Monoclinic MnPt2Pd6 from first principles

MnPt2Pd6 was derived from MnRh2Ni6 (C2/m) by replacing Ni by Pd, then replacing Rh by Pt.

Structure relaxed by r2SCAN in our DFT code. Also run on that structure: the hybrid HSE06 (our DFT code). Relaxed separately: PBEsol (our DFT code) and the machine-learned potential MACE-MPA-0.

Computing times, on virtual CPUs of a shared AMD EPYC server
Method | k-points | One run
r2SCAN (our DFT code) | 9×9×6 | 3.2 min on 2 CPUs
r2SCAN (VASP) | 9×9×6 | not given
PBEsol (our DFT code) | 9×9×6 | 83 s on 2 CPUs
r2SCAN (our DFT code, second run) | 9×9×6 | 2 min on 2 CPUs
HISS (our DFT code) | 9×9×6 | 2.7 min on 16 CPUs
HSE06 (our DFT code) | 9×9×6 | 5.2 min on 16 CPUs
MACE-MPA-0 | n/a | under 1 s on 1 CPU
PBEsol+DMFT (w2dynamics) | 10×10×6 | not given
One run is the wall time to compute the 9-atom cell from scratch, at fixed geometry with those k-points, plus any analysis of its bands, orbitals and charges, which differs between methods. DMFT's k-points and times are for primitive cells, which can have fewer atoms, and one run covers its bands and all the iterations of its loop.

r2SCAN tends to overstate a metal's moments. The formation energy's elemental references include antiferromagnetic fcc Mn. HSE06 tends to make a metal's bands too wide and its moments too large, so a GGA is often nearer to measurement. The density of states is a broadened average over interpolated bands, and can be 20% or more from the value at the Fermi level itself. Bulk MnPt2Pd6 was computed with parallel spins. At its relaxed geometry under PBEsol, the lower of two antiparallel starts ends about 40 meV per magnetic atom lower, so the moment, gap and stability given are not the ground state's. That test may not hold for r2SCAN, which finds much larger moments.

The crystal is monoclinic, C2/m (No. 12), with a = 11.672 Å, b = 3.909 Å, c = 6.207 Å, β = 108.1°. Its sites are Mn 2a (0, 0, 0); Pd 4i (0.1112, 0, 0.673), 4i (0.2214, 0, 0.332), 4i (0.6632, 0, 0.003); Pt 4i (0.5543, 0, 0.333).

Property | r2SCAN | HSE06 | PBEsol | MACE-MPA-0
Formation energy (eV/atom) | −0.215 | n/a | −0.118 | −0.151
Spin moment per atom (μB) | 0.69 | 0.82 | 0.52 | n/a
Volume per atom (Å³) | 14.95 | n/a | 14.50 | 15.34
Bulk modulus (GPa) | n/a | n/a | n/a | 170
Density of states within 0.4 eV of E_F (states/eV per atom) | 1.07 | 0.51 | 1.27 | n/a

It has no band gap in r2SCAN, and the states at the Fermi level are mainly Pd d and Pt d. It has none in HISS or HSE06 either. Dynamical mean-field theory (PBEsol+DMFT in w2dynamics; U = 6 eV and J = 0.76 eV on Mn d; U = 5.1 eV and J = 0.7 eV on Pd d) describes the paramagnet at 600 K. Such results depend on U and J. The paramagnet is a metal whose carriers scatter off the localised d electrons of Mn, so no mass enhancement is given. It has unscreened d moments of up to 4.1 μB.

At 0 K, MACE-MPA-0 finds no imaginary vibration in a supercell of 72 atoms.